CdHgPCl (R3m)

The starting structure is that of CdTe (F-43m), with half of the Cd replaced by Hg and Te replaced by equal parts of P and Cl in one ordered arrangement.

How was it computed?
Structure relaxed by PBE+D3(BJ) in the program VASP. Relaxed separately: the machine-learned potential PET-MAD-S 1.6+D3(BJ).

Computing times, on virtual CPUs of a shared server
Method | k-points | One run
PBE+D3(BJ) (VASP) | 8×8×8 | 67 s on 1 CPU
r2SCAN+D3(BJ) (VASP) | 8×8×8 | 4 min on 1 CPU
PET-MAD-S 1.6+D3(BJ) | n/a | under 1 s on 1 CPU
One run is the wall time to compute the 4-atom cell from scratch, at fixed geometry with those k-points, plus any analysis of its bands, orbitals and charges, which differs between methods.

The formation energy's elemental references include orthorhombic P.

What does the calculation predict?
Property | PBE+D3(BJ) | PET-MAD-S 1.6+D3(BJ)
Formation energy (eV/atom) | −0.253 | −0.383
Volume per atom (Å³) | 28.08 | 27.33
Bulk modulus (GPa) | 30 | 35
Highest TO phonon at Γ (cm⁻¹) | 288 | 291

It has no band gap in PBE+D3(BJ).

What is known of its stability?
At 0 K, PBE+D3(BJ) finds no imaginary vibration at the zone centre.

Where are the atoms?
data_CdHgPCl
_symmetry_space_group_name_H-M 'R3m'
_symmetry_Int_Tables_number 160
_cell_length_a 4.305
_cell_length_b 4.305
_cell_length_c 20.994
_cell_angle_alpha 90
_cell_angle_beta 90
_cell_angle_gamma 120
loop_
_atom_site_label
_atom_site_fract_x
_atom_site_fract_y
_atom_site_fract_z
P1 0 0 0.8664
Cl1 0 0 0.3723
Cd1 0 0 0.9846
Hg1 0 0 0.5267

Cd has 3 Cl at 2.74 and 1 P at 2.48 Å; Hg has 3 P at 2.49 Å.